Relaxed structures: MnFeNi

In MnFeNi, every Ni atom was replaced by Co, Pd or Pt. Each began in the structure of MnFeNi, and the atoms and the lattice relaxed within its symmetry.

MnFePt (Fmm2), held on the lattice of MnFeNi, spin-polarized, relaxed in PBE (VASP):
{"group": "Fmm2", "cell": {"a": 3.497, "b": 3.575, "c": 10.614}, "sites": [["Fe", "4a", 0, 0, 0.3229], ["Mn", "4a", 0, 0, 0.6771], ["Pt", "4a", 0, 0, 0]]}
